Relaxed structures: SrCeO3

Biaxial strain was applied to SrCeO3 in the (0001) plane. Positive strain is tensile. Indices refer to the conventional cell of the ordered crystal (P3m1). The atoms and the rest of the lattice relaxed, so that the only stress is the imposed one.

SrCeO3 (P3m1), -1.5% biaxial strain in the (0001) plane, relaxed in PBE (VASP):
{"group": "P3m1", "cell": {"a": 3.804, "c": 6.178}, "sites": [["Ce", "1c", "2/3", "1/3", 0.2557], ["O", "1a", 0, 0, 0.3328], ["O", "1b", "1/3", "2/3", 0.0468], ["O", "1c", "2/3", "1/3", 0.6059], ["Sr", "1a", 0, 0, 0.7588]]}

SrCeO3 (P3m1), -4.5% biaxial strain in the (0001) plane, relaxed in PBE (VASP):
{"group": "P3m1", "cell": {"a": 3.688, "c": 6.366}, "sites": [["Ce", "1c", "2/3", "1/3", 0.2553], ["O", "1a", 0, 0, 0.3375], ["O", "1b", "1/3", "2/3", 0.0473], ["O", "1c", "2/3", "1/3", 0.6012], ["Sr", "1a", 0, 0, 0.7588]]}

SrCeO3 (P3m1), -4.5% biaxial strain in the (0001) plane, other dimensions held, relaxed in PBE (VASP):
{"group": "P3m1", "cell": {"a": 3.688, "c": 6.083}, "sites": [["Ce", "1c", "2/3", "1/3", 0.2517], ["O", "1a", 0, 0, 0.3368], ["O", "1b", "1/3", "2/3", 0.0427], ["O", "1c", "2/3", "1/3", 0.6062], ["Sr", "1a", 0, 0, 0.7626]]}
